Relaxed structures: BiIn2SbTe6

One point defect at a time was put into a sheet of BiIn2SbTe6: In vacancy (site 2 of 2); In-on-Te antisite (next to 2 Bi and 1 In). The perfect cell has 20 atoms. Its lattice was held, and the atoms relaxed.

A sheet of BiIn2SbTe6, relaxed in PBE (VASP):
20
Lattice="-4.3353 7.4734 0 -4.3353 -7.4734 0 0 0 20.2384" pbc="T T F"
Te -4.335 -5.045 6.467
Te -6.503 -1.257 6.497
Te -2.168 -1.257 6.497
Te -4.335 2.429 6.467
In -4.335 -2.52 8.053
Sb -6.503 1.211 8.127
Sb -2.168 1.211 8.127
In -4.335 4.953 8.053
Te -6.503 -3.597 10.013
Te -2.168 -3.597 10.013
Te -4.335 -0.117 10.114
Te -4.335 7.357 10.114
Bi -4.335 -4.966 12.101
In -6.503 -1.223 12.11
In -2.168 -1.223 12.11
Bi -4.335 2.508 12.101
Te -4.335 -2.402 13.702
Te -4.335 5.071 13.702
Te -6.503 1.232 13.791
Te -2.168 1.232 13.791

A neutral In vacancy (site 2 of 2) in a sheet of BiIn2SbTe6, 20-atom cell, spin-polarized, relaxed in PBE (VASP):
19
Lattice="-4.3353 7.4734 0 -4.3353 -7.4734 0 0 0 20.2384" pbc="T T F"
Te -6.503 -1.016 6.367
Te -2.168 -1.095 6.553
Te -4.317 -4.867 6.654
Te -4.354 2.607 6.654
In -4.454 -2.235 8.017
In -4.216 5.238 8.017
Sb -6.503 1.336 8.277
Sb -2.168 1.317 8.259
Te -2.168 -3.685 10.237
Te -6.503 -3.524 10.167
Te -4.345 -0.057 10.189
Te -4.325 7.417 10.189
Bi -4.242 -4.839 12.094
Bi -4.429 2.635 12.094
In -6.503 -1.183 12.199
Te -2.168 -0.912 12.344
Te -4.256 -2.313 13.843
Te -4.415 5.16 13.843
Te -6.503 1.239 13.853

A neutral In-on-Te antisite (next to 2 Bi and 1 In) in a sheet of BiIn2SbTe6, 20-atom cell, relaxed in PBE (VASP):
20
Lattice="-4.3353 7.4734 0 -4.3353 -7.4734 0 0 0 20.2384" pbc="T T F"
Te -4.362 -5.222 6.333
Te -4.309 2.251 6.333
Te -2.168 -1.473 6.384
Te -6.503 -1.241 6.492
Sb -2.168 0.976 7.877
In -4.417 -2.718 7.959
In -4.253 4.755 7.959
Sb -6.503 1.212 8.123
Te -2.168 -3.463 10.013
Te -2.168 3.674 9.984
Te -4.313 -7.362 10.247
Te -4.357 0.112 10.247
In -6.503 -1.448 11.606
Bi -4.111 -4.843 12.082
Bi -4.559 2.631 12.082
In -2.168 -0.784 12.408
Te -4.478 -2.055 13.701
Te -4.192 5.418 13.701
Te -2.168 1.746 13.815
In -6.503 0.36 14.603
